Relaxed structures: SnCN2

In SnCN2, every Sn atom was replaced by Ge or Pb. Each began in the structure of SnCN2, and the atoms and the lattice relaxed within its symmetry.

SnCN2 (P63/mmc), unstable to distortion according to a learned potential, relaxed in r2SCAN (VASP):
{"group": "P6_3/mmc", "cell": {"a": 3.891, "c": 10.016}, "sites": [["C", "2c", "1/3", "2/3", 0.25], ["N", "4f", "1/3", "2/3", 0.1269], ["Sn", "2a", 0, 0, 0]]}

SnCN2 (P63/mmc), unstable to distortion according to a learned potential, relaxed in PBEsol (VASP):
{"group": "P6_3/mmc", "cell": {"a": 3.856, "c": 10.0}, "sites": [["C", "2c", "1/3", "2/3", 0.25], ["N", "4f", "1/3", "2/3", 0.1262], ["Sn", "2a", 0, 0, 0]]}

SnCN2 (P63/mmc), unstable to distortion according to a learned potential, relaxed in WC (SIESTA):
{"group": "P6_3/mmc", "cell": {"a": 3.887, "c": 10.051}, "sites": [["C", "2c", "1/3", "2/3", 0.25], ["N", "4f", "1/3", "2/3", 0.1244], ["Sn", "2a", 0, 0, 0]]}

GeCN2 (P63/mmc), unstable to distortion according to a learned potential, relaxed in r2SCAN (VASP):
{"group": "P6_3/mmc", "cell": {"a": 3.567, "c": 9.776}, "sites": [["C", "2c", "1/3", "2/3", 0.25], ["Ge", "2a", 0, 0, 0], ["N", "4f", "1/3", "2/3", 0.1239]]}

GeCN2 (P63/mmc), unstable to distortion according to a learned potential, relaxed in PBEsol (VASP):
{"group": "P6_3/mmc", "cell": {"a": 3.536, "c": 9.768}, "sites": [["C", "2c", "1/3", "2/3", 0.25], ["Ge", "2a", 0, 0, 0], ["N", "4f", "1/3", "2/3", 0.1233]]}

GeCN2 (P63/mmc), unstable to distortion according to a learned potential, relaxed in WC (SIESTA):
{"group": "P6_3/mmc", "cell": {"a": 3.55, "c": 9.855}, "sites": [["C", "2c", "1/3", "2/3", 0.25], ["Ge", "2a", 0, 0, 0], ["N", "4f", "1/3", "2/3", 0.1221]]}

PbCN2 (P63/mmc), relaxed in r2SCAN (VASP):
{"group": "P6_3/mmc", "cell": {"a": 3.977, "c": 10.181}, "sites": [["C", "2c", "1/3", "2/3", 0.25], ["N", "4f", "1/3", "2/3", 0.1289], ["Pb", "2a", 0, 0, 0]]}

PbCN2 (P63/mmc), relaxed in PBEsol (VASP):
{"group": "P6_3/mmc", "cell": {"a": 3.941, "c": 10.166}, "sites": [["C", "2c", "1/3", "2/3", 0.25], ["N", "4f", "1/3", "2/3", 0.1283], ["Pb", "2a", 0, 0, 0]]}

PbCN2 (P63/mmc), relaxed in WC (SIESTA):
{"group": "P6_3/mmc", "cell": {"a": 3.982, "c": 10.18}, "sites": [["C", "2c", "1/3", "2/3", 0.25], ["N", "4f", "1/3", "2/3", 0.1261], ["Pb", "2a", 0, 0, 0]]}

PbCN2 (P63/mmc), held on the lattice of SnCN2, relaxed in r2SCAN (VASP):
{"group": "P6_3/mmc", "cell": {"a": 3.891, "c": 10.018}, "sites": [["C", "2c", "1/3", "2/3", 0.25], ["N", "4f", "1/3", "2/3", 0.1274], ["Pb", "2a", 0, 0, 0]]}

PbCN2 (P63/mmc), held on the lattice of SnCN2, relaxed in PBEsol (VASP):
{"group": "P6_3/mmc", "cell": {"a": 3.856, "c": 10.0}, "sites": [["C", "2c", "1/3", "2/3", 0.25], ["N", "4f", "1/3", "2/3", 0.1268], ["Pb", "2a", 0, 0, 0]]}

PbCN2 (P63/mmc), held on the lattice of SnCN2, relaxed in WC (SIESTA):
{"group": "P6_3/mmc", "cell": {"a": 3.887, "c": 10.051}, "sites": [["C", "2c", "1/3", "2/3", 0.25], ["N", "4f", "1/3", "2/3", 0.125], ["Pb", "2a", 0, 0, 0]]}
